Crystal record: InNbCl5 (Imma)

This crystal was derived from InNbF5 (Imma) by replacing F by Cl.

Method
VASP relaxed the cell in PBEsol, with PBE PAW potentials (Cl, Nb_sv, In_d), a 520 eV cutoff, Gaussian smearing of 0.1 eV. A copy was also relaxed with the machine-learned potential PET-MAD-S 1.6.

Computing times, on virtual CPUs of a shared Intel Xeon server
Method | k-points | One run
PBEsol (VASP) | 6×6×6 | not given
HSE06 (VASP) | 3×3×3 | not given
PET-MAD-S 1.6 | n/a | under 1 s on 1 CPU
PBEsol+DMFT (w2dynamics) | 6×6×6 | 19 min on 8 CPUs
One run is the wall time to compute the 14-atom cell from scratch, at fixed geometry with those k-points, plus any analysis of its bands, orbitals and charges, which differs between methods. DMFT's k-points and times are for primitive cells, which can have fewer atoms, and one run covers its bands and all the iterations of its loop.

The cell's proportions changed by 34% as it relaxed. A machine-learned potential finds that this structure, once disturbed, distorts and gains at least 26 meV per atom.

Structure
The crystal is orthorhombic (Imma). Its primitive cell in extended XYZ format, in Å:
14
Lattice="-4.7352 4.1594 5.6396 4.7352 -4.1594 5.6396 4.7352 4.1594 -5.6396" pbc="T T T"
Cl 0 2.08 2.419
Cl 4.735 2.08 3.221
Cl 2.368 -0.33 2.82
Cl 2.368 4.489 2.82
Cl -2.368 4.489 2.82
Cl 2.368 3.829 -2.82
Cl 2.02 2.08 5.151
Cl 2.715 2.08 0.489
Cl -2.02 2.08 5.151
Cl 6.755 2.08 0.489
Nb 2.368 2.08 2.82
Nb -2.368 2.08 2.82
In 0 2.08 7.517
In 4.735 2.08 -1.878

Nb has 6 Cl at 2.36 to 2.41 Å; In has 6 Cl at 3.09 to 3.11 Å.

Stability
At 0 K, PET-MAD-S 1.6 finds it unstable, with imaginary vibration at the zone centre (down to 34i cm⁻¹).

Properties
Property | PBEsol | PET-MAD-S 1.6
Formation energy (eV/atom) | −1.107 | −1.292
Volume per atom (Å³) | 31.74 | 33.06

It has no band gap in PBEsol. Dynamical mean-field theory (PBEsol+DMFT in w2dynamics; U = 3.1 eV and J = 0.48 eV on Nb d; a static U of 4 eV on Cl p) describes the paramagnet at 600 K. Such results depend on U and J, and some true Mott insulators stay metals. The paramagnet is a metal whose quasiparticles are damped, so its mass enhancement is rough. It has a mass enhancement of 1.8 and unscreened d moments of up to 0.7 μB.